Relaxed structures: V2InO6

Biaxial strain was applied to V2InO6 in the (001) plane. Positive strain is tensile. Indices refer to the conventional cell of the ordered crystal (C2/m). The atoms and the rest of the lattice relaxed, so that the only stress is the imposed one.

V2InO6 (C2/m), spin-polarized, unstable to distortion according to a learned potential, relaxed in PBEsol (VASP):
{"group": "C2/m", "cell": {"a": 9.433, "b": 3.555, "c": 6.751, "beta": 115.72}, "sites": [["In", "2a", 0, 0, 0], ["O", "4i", 0.0222, 0, 0.6956], ["O", "4i", 0.1546, 0.5, 0.1174], ["O", "4i", 0.2007, 0.5, 0.5726], ["V", "4i", 0.1773, 0, 0.6227]]}

V2InO6 (C2/m), +0.75% biaxial strain in the (001) plane, spin-polarized, relaxed in r2SCAN (VASP):
{"group": "C2/m", "cell": {"a": 9.51, "b": 3.592, "c": 6.733, "beta": 115.75}, "sites": [["In", "2a", 0, 0, 0], ["O", "4i", 0.0254, 0, 0.6975], ["O", "4i", 0.1526, 0.5, 0.1164], ["O", "4i", 0.2042, 0.5, 0.5767], ["V", "4i", 0.179, 0, 0.624]]}

V2InO6 (C2/m), +0.75% biaxial strain in the (001) plane, spin-polarized, relaxed in PBEsol (VASP):
{"group": "C2/m", "cell": {"a": 9.504, "b": 3.582, "c": 6.724, "beta": 116.05}, "sites": [["In", "2a", 0, 0, 0], ["O", "4i", 0.024, 0, 0.6961], ["O", "4i", 0.1537, 0.5, 0.1174], ["O", "4i", 0.2016, 0.5, 0.5734], ["V", "4i", 0.1779, 0, 0.6222]]}

V2InO6 (C2/m), +1.5% biaxial strain in the (001) plane, spin-polarized, relaxed in r2SCAN (VASP):
{"group": "C2/m", "cell": {"a": 9.581, "b": 3.619, "c": 6.706, "beta": 116.08}, "sites": [["In", "2a", 0, 0, 0], ["O", "4i", 0.0271, 0, 0.6982], ["O", "4i", 0.1517, 0.5, 0.1164], ["O", "4i", 0.2049, 0.5, 0.5774], ["V", "4i", 0.1795, 0, 0.6237]]}

V2InO6 (C2/m), +1.5% biaxial strain in the (001) plane, spin-polarized, relaxed in PBEsol (VASP):
{"group": "C2/m", "cell": {"a": 9.575, "b": 3.608, "c": 6.694, "beta": 116.37}, "sites": [["In", "2a", 0, 0, 0], ["O", "4i", 0.0256, 0, 0.6968], ["O", "4i", 0.1529, 0.5, 0.1172], ["O", "4i", 0.2024, 0.5, 0.574], ["V", "4i", 0.1785, 0, 0.622]]}

V2InO6 (C2/m), +2.25% biaxial strain in the (001) plane, spin-polarized, relaxed in r2SCAN (VASP):
{"group": "C2/m", "cell": {"a": 9.651, "b": 3.645, "c": 6.68, "beta": 116.41}, "sites": [["In", "2a", 0, 0, 0], ["O", "4i", 0.0288, 0, 0.699], ["O", "4i", 0.1509, 0.5, 0.1163], ["O", "4i", 0.2058, 0.5, 0.5781], ["V", "4i", 0.18, 0, 0.6234]]}

V2InO6 (C2/m), +2.25% biaxial strain in the (001) plane, spin-polarized, relaxed in PBEsol (VASP):
{"group": "C2/m", "cell": {"a": 9.645, "b": 3.635, "c": 6.667, "beta": 116.69}, "sites": [["In", "2a", 0, 0, 0], ["O", "4i", 0.0273, 0, 0.6975], ["O", "4i", 0.152, 0.5, 0.1168], ["O", "4i", 0.2033, 0.5, 0.5747], ["V", "4i", 0.1791, 0, 0.6219]]}

V2InO6 (C2/m), +2.25% biaxial strain in the (001) plane, other dimensions held, spin-polarized, relaxed in r2SCAN (VASP):
{"group": "C2/m", "cell": {"a": 9.652, "b": 3.645, "c": 6.791, "beta": 115.9}, "sites": [["In", "2a", 0, 0, 0], ["O", "4i", 0.0304, 0, 0.6997], ["O", "4i", 0.1502, 0.5, 0.1207], ["O", "4i", 0.2061, 0.5, 0.5781], ["V", "4i", 0.1808, 0, 0.6242]]}

V2InO6 (C2/m), +2.25% biaxial strain in the (001) plane, other dimensions held, spin-polarized, relaxed in PBEsol (VASP):
{"group": "C2/m", "cell": {"a": 9.645, "b": 3.635, "c": 6.78, "beta": 116.22}, "sites": [["In", "2a", 0, 0, 0], ["O", "4i", 0.0288, 0, 0.6978], ["O", "4i", 0.1515, 0.5, 0.1218], ["O", "4i", 0.2035, 0.5, 0.5748], ["V", "4i", 0.1796, 0, 0.6221]]}
